Relaxed structures: SnSi2CGe2

Films of SnSi2CGe2 with (100) faces were cut to different thicknesses. Each has the bulk's composition, and bare surfaces. Indices refer to the conventional cell of the ordered crystal (Imm2). The in-plane lattice was held at the bulk's, and all atoms relaxed.

SnSi2CGe2 (Imm2), relaxed in PBE (GPAW):
{"group": "Imm2", "cell": {"a": 3.84, "b": 11.324, "c": 5.425}, "sites": [["C", "2b", 0, 0.5, 0.2096], ["Ge", "4d", 0, 0.1756, 0.2693], ["Si", "4d", 0, 0.3564, 0.0292], ["Sn", "2a", 0, 0, 0.9433]]}

The (100) surface of SnSi2CGe2 (Imm2), 3.8 Å film, relaxed in PBE (GPAW):
12
Lattice="11.3245 0 0 0 5.4254 0 0 0 14.9201" pbc="T T F"
Ge 3.366 1.474 5.945
Ge 7.959 1.474 5.945
Sn 5.662 2.511 6.887
C 0 1.803 7.319
Si 1.681 2.473 7.431
Si 9.643 2.473 7.431
Si 3.981 5.185 7.49
Si 7.344 5.185 7.49
C 5.662 4.515 7.601
Sn 0 5.224 8.033
Ge 2.296 4.187 8.975
Ge 9.028 4.187 8.975

The (100) surface of SnSi2CGe2 (Imm2), 5.8 Å film, relaxed in PBE (GPAW):
18
Lattice="11.3245 0 0 0 5.4254 0 0 0 16.8402" pbc="T T F"
Ge 3.647 1.074 6.099
Ge 7.677 1.074 6.099
C 0 1.856 6.675
Sn 5.662 2.843 6.783
Si 1.708 2.309 6.928
Si 9.617 2.309 6.928
Si 4.154 0.215 8.42
Si 7.17 0.215 8.42
Sn 0 0.388 8.42
Ge 2.133 4.208 8.42
Ge 9.191 4.208 8.42
C 5.662 4.454 8.42
Si 1.708 2.309 9.913
Si 9.617 2.309 9.913
Sn 5.662 2.843 10.058
C 0 1.856 10.165
Ge 3.647 1.074 10.741
Ge 7.677 1.074 10.741

The (100) surface of SnSi2CGe2 (Imm2), 7.7 Å film, relaxed in PBE (GPAW):
24
Lattice="11.3245 0 0 0 5.4254 0 0 0 18.7604" pbc="T T F"
Ge 3.643 1.094 6.096
Ge 7.682 1.094 6.096
C 0 1.78 6.723
Si 1.69 2.337 6.884
Si 9.635 2.337 6.884
Sn 5.662 2.752 6.868
Si 4.071 0.005 8.332
Si 7.253 0.005 8.332
Sn 0 0.387 8.429
Ge 2.042 4.116 8.426
Ge 9.283 4.116 8.426
C 5.662 4.391 8.421
Ge 3.62 1.403 10.335
Ge 7.704 1.403 10.335
C 0 1.678 10.339
Sn 5.662 3.1 10.331
Si 1.591 2.718 10.428
Si 9.733 2.718 10.428
Sn 0 0.039 11.893
Si 3.973 5.05 11.876
Si 7.352 5.05 11.876
C 5.662 4.493 12.037
Ge 2.02 3.806 12.665
Ge 9.305 3.806 12.665
